Relaxed structures: MgRhCu2

In MgRhCu2, every Rh atom was replaced by Ag, Ir or Pt. Each began in the structure of MgRhCu2, and the atoms and the lattice relaxed within its symmetry.

MgRhCu2 (P4/mmm), relaxed in WC (Quantum ESPRESSO):
{"group": "P4/mmm", "cell": {"a": 3.706, "c": 3.816}, "sites": [["Cu", "2e", 0, 0.5, 0.5], ["Mg", "1a", 0, 0, 0], ["Rh", "1c", 0.5, 0.5, 0]]}

MgRhCu2 (P4/mmm), relaxed in SCAN (VASP):
{"group": "P4/mmm", "cell": {"a": 3.691, "c": 3.813}, "sites": [["Cu", "2e", 0, 0.5, 0.5], ["Mg", "1a", 0, 0, 0], ["Rh", "1c", 0.5, 0.5, 0]]}

MgRhCu2 (P4/mmm), relaxed in TM (VASP):
{"group": "P4/mmm", "cell": {"a": 3.703, "c": 3.82}, "sites": [["Cu", "2e", 0, 0.5, 0.5], ["Mg", "1a", 0, 0, 0], ["Rh", "1c", 0.5, 0.5, 0]]}

MgRhCu2 (P4/mmm), relaxed in LDA (SIESTA):
{"group": "P4/mmm", "cell": {"a": 3.644, "c": 3.801}, "sites": [["Cu", "2e", 0, 0.5, 0.5], ["Mg", "1a", 0, 0, 0], ["Rh", "1c", 0.5, 0.5, 0]]}

MgAgCu2 (P4/mmm), relaxed in PBEsol (our DFT code):
{"group": "P4/mmm", "cell": {"a": 3.863, "c": 3.811}, "sites": [["Ag", "1c", 0.5, 0.5, 0], ["Cu", "2e", 0, 0.5, 0.5], ["Mg", "1a", 0, 0, 0]]}

MgAgCu2 (P4/mmm), relaxed in WC (Quantum ESPRESSO):
{"group": "P4/mmm", "cell": {"a": 3.861, "c": 3.816}, "sites": [["Ag", "1c", 0.5, 0.5, 0], ["Cu", "2e", 0, 0.5, 0.5], ["Mg", "1a", 0, 0, 0]]}

MgAgCu2 (P4/mmm), relaxed in SCAN (VASP):
{"group": "P4/mmm", "cell": {"a": 3.86, "c": 3.793}, "sites": [["Ag", "1c", 0.5, 0.5, 0], ["Cu", "2e", 0, 0.5, 0.5], ["Mg", "1a", 0, 0, 0]]}

MgAgCu2 (P4/mmm), relaxed in TM (VASP):
{"group": "P4/mmm", "cell": {"a": 3.86, "c": 3.798}, "sites": [["Ag", "1c", 0.5, 0.5, 0], ["Cu", "2e", 0, 0.5, 0.5], ["Mg", "1a", 0, 0, 0]]}

MgAgCu2 (P4/mmm), relaxed in LDA (SIESTA):
{"group": "P4/mmm", "cell": {"a": 3.801, "c": 3.749}, "sites": [["Ag", "1c", 0.5, 0.5, 0], ["Cu", "2e", 0, 0.5, 0.5], ["Mg", "1a", 0, 0, 0]]}

MgIrCu2 (P4/mmm), relaxed in WC (Quantum ESPRESSO):
{"group": "P4/mmm", "cell": {"a": 3.789, "c": 3.671}, "sites": [["Cu", "2e", 0, 0.5, 0.5], ["Ir", "1c", 0.5, 0.5, 0], ["Mg", "1a", 0, 0, 0]]}

MgIrCu2 (P4/mmm), relaxed in SCAN (VASP):
{"group": "P4/mmm", "cell": {"a": 3.758, "c": 3.659}, "sites": [["Cu", "2e", 0, 0.5, 0.5], ["Ir", "1c", 0.5, 0.5, 0], ["Mg", "1a", 0, 0, 0]]}

MgIrCu2 (P4/mmm), relaxed in TM (VASP):
{"group": "P4/mmm", "cell": {"a": 3.774, "c": 3.679}, "sites": [["Cu", "2e", 0, 0.5, 0.5], ["Ir", "1c", 0.5, 0.5, 0], ["Mg", "1a", 0, 0, 0]]}

MgIrCu2 (P4/mmm), relaxed in LDA (SIESTA):
{"group": "P4/mmm", "cell": {"a": 3.733, "c": 3.644}, "sites": [["Cu", "2e", 0, 0.5, 0.5], ["Ir", "1c", 0.5, 0.5, 0], ["Mg", "1a", 0, 0, 0]]}

MgPtCu2 (P4/mmm), relaxed in PBEsol (our DFT code):
{"group": "P4/mmm", "cell": {"a": 3.766, "c": 3.776}, "sites": [["Cu", "2e", 0, 0.5, 0.5], ["Mg", "1a", 0, 0, 0], ["Pt", "1c", 0.5, 0.5, 0]]}

MgPtCu2 (P4/mmm), relaxed in WC (Quantum ESPRESSO):
{"group": "P4/mmm", "cell": {"a": 3.767, "c": 3.78}, "sites": [["Cu", "2e", 0, 0.5, 0.5], ["Mg", "1a", 0, 0, 0], ["Pt", "1c", 0.5, 0.5, 0]]}

MgPtCu2 (P4/mmm), relaxed in SCAN (VASP):
{"group": "P4/mmm", "cell": {"a": 3.745, "c": 3.758}, "sites": [["Cu", "2e", 0, 0.5, 0.5], ["Mg", "1a", 0, 0, 0], ["Pt", "1c", 0.5, 0.5, 0]]}

MgPtCu2 (P4/mmm), relaxed in TM (VASP):
{"group": "P4/mmm", "cell": {"a": 3.755, "c": 3.779}, "sites": [["Cu", "2e", 0, 0.5, 0.5], ["Mg", "1a", 0, 0, 0], ["Pt", "1c", 0.5, 0.5, 0]]}

MgPtCu2 (P4/mmm), relaxed in LDA (SIESTA):
{"group": "P4/mmm", "cell": {"a": 3.712, "c": 3.749}, "sites": [["Cu", "2e", 0, 0.5, 0.5], ["Mg", "1a", 0, 0, 0], ["Pt", "1c", 0.5, 0.5, 0]]}

MgAgCu2 (P4/mmm), held on the lattice of MgRhCu2, relaxed in r2SCAN (our DFT code):
{"group": "P4/mmm", "cell": {"a": 3.698, "c": 3.868}, "sites": [["Ag", "1c", 0.5, 0.5, 0], ["Cu", "2e", 0, 0.5, 0.5], ["Mg", "1a", 0, 0, 0]]}

MgAgCu2 (P4/mmm), held on the lattice of MgRhCu2, relaxed in PBEsol (our DFT code):
{"group": "P4/mmm", "cell": {"a": 3.705, "c": 3.814}, "sites": [["Ag", "1c", 0.5, 0.5, 0], ["Cu", "2e", 0, 0.5, 0.5], ["Mg", "1a", 0, 0, 0]]}

MgAgCu2 (P4/mmm), held on the lattice of MgRhCu2, relaxed in WC (Quantum ESPRESSO):
{"group": "P4/mmm", "cell": {"a": 3.706, "c": 3.816}, "sites": [["Ag", "1c", 0.5, 0.5, 0], ["Cu", "2e", 0, 0.5, 0.5], ["Mg", "1a", 0, 0, 0]]}

MgAgCu2 (P4/mmm), held on the lattice of MgRhCu2, relaxed in SCAN (VASP):
{"group": "P4/mmm", "cell": {"a": 3.691, "c": 3.814}, "sites": [["Ag", "1c", 0.5, 0.5, 0], ["Cu", "2e", 0, 0.5, 0.5], ["Mg", "1a", 0, 0, 0]]}

MgAgCu2 (P4/mmm), held on the lattice of MgRhCu2, relaxed in TM (VASP):
{"group": "P4/mmm", "cell": {"a": 3.703, "c": 3.82}, "sites": [["Ag", "1c", 0.5, 0.5, 0], ["Cu", "2e", 0, 0.5, 0.5], ["Mg", "1a", 0, 0, 0]]}

MgAgCu2 (P4/mmm), held on the lattice of MgRhCu2, relaxed in LDA (SIESTA):
{"group": "P4/mmm", "cell": {"a": 3.644, "c": 3.8}, "sites": [["Ag", "1c", 0.5, 0.5, 0], ["Cu", "2e", 0, 0.5, 0.5], ["Mg", "1a", 0, 0, 0]]}
